Computed properties of Sr2Sb2O4BrCl (Pm)

This crystal was derived from SrSbO2Cl (P21/m) by making a 1 + 1 superlattice of Cl and Br (010) planes (on the ordered crystal's own axes).

Structure relaxed by HSE06 in the program VASP. Relaxed separately: r2SCAN (VASP) and the machine-learned potential MACE-MPA-0.

Computing times, on virtual CPUs of a shared Intel Xeon server
Method | k-points | One run
HSE06 (VASP) | 4×2×2 | 4.8 min on 16 CPUs
r2SCAN (VASP) | 7×4×4 | 4.9 min on 2 CPUs
DD-RSH-CAM (VASP) | 4×2×2 | 4.4 min on 8 CPUs
MACE-MPA-0 | n/a | under 1 s on 1 CPU
One run is the wall time to compute the 10-atom cell from scratch, at fixed geometry with those k-points, plus any analysis of its bands, orbitals and charges, which differs between methods. One run of DD-RSH-CAM (VASP) leaves out the run for its permittivity. Semilocal runs correct the energies, forces and stresses of HSE06 (VASP) for a coarse k-mesh, and a single run's time leaves them out.

Spin-orbit coupling is left out of the properties listed below, though the crystal holds Sb. The formation energy's elemental references include the Br2 molecule. The HSE06 k-mesh is coarse, which can put its gap about 0.05 eV off.

Property | HSE06 | r2SCAN | MACE-MPA-0
Band gap (eV) | 4.43 | 3.75 | n/a
Formation energy (eV/atom) | −2.111 | −2.279 | −2.187
Volume per atom (Å³) | 22.14 | 21.96 | 22.33
Bulk modulus (GPa) | n/a | n/a | 35

In HSE06 the gap is indirect. The hybrid DD-RSH-CAM in the program VASP disagrees on the band gap, giving 5.54 eV. TASK in the program GPAW has no result, as it didn't converge within the allowed steps. TASK in the program GPAW has no result, as it didn't converge within the allowed steps.

At 0 K, MACE-MPA-0 finds no imaginary vibration in a supercell of 40 atoms.

The crystal is monoclinic (Pm). Its primitive cell in POSCAR format:
Sr2Sb2O4BrCl
1.0
0 0 -4.1702
1.6577 -6.8749 0
-7.7296 0.0234 0
O Br Cl Sr Sb
4 1 1 2 2
Direct
0.25 0.0375 0.9206
0.75 0.9526 0.0735
0.25 0.0116 0.3304
0.75 0.9936 0.6642
0.25 0.4296 0.6957
0.75 0.5752 0.3272
0.25 0.8121 0.5682
0.75 0.1928 0.4226
0.25 0.8509 0.0869
0.75 0.1441 0.9106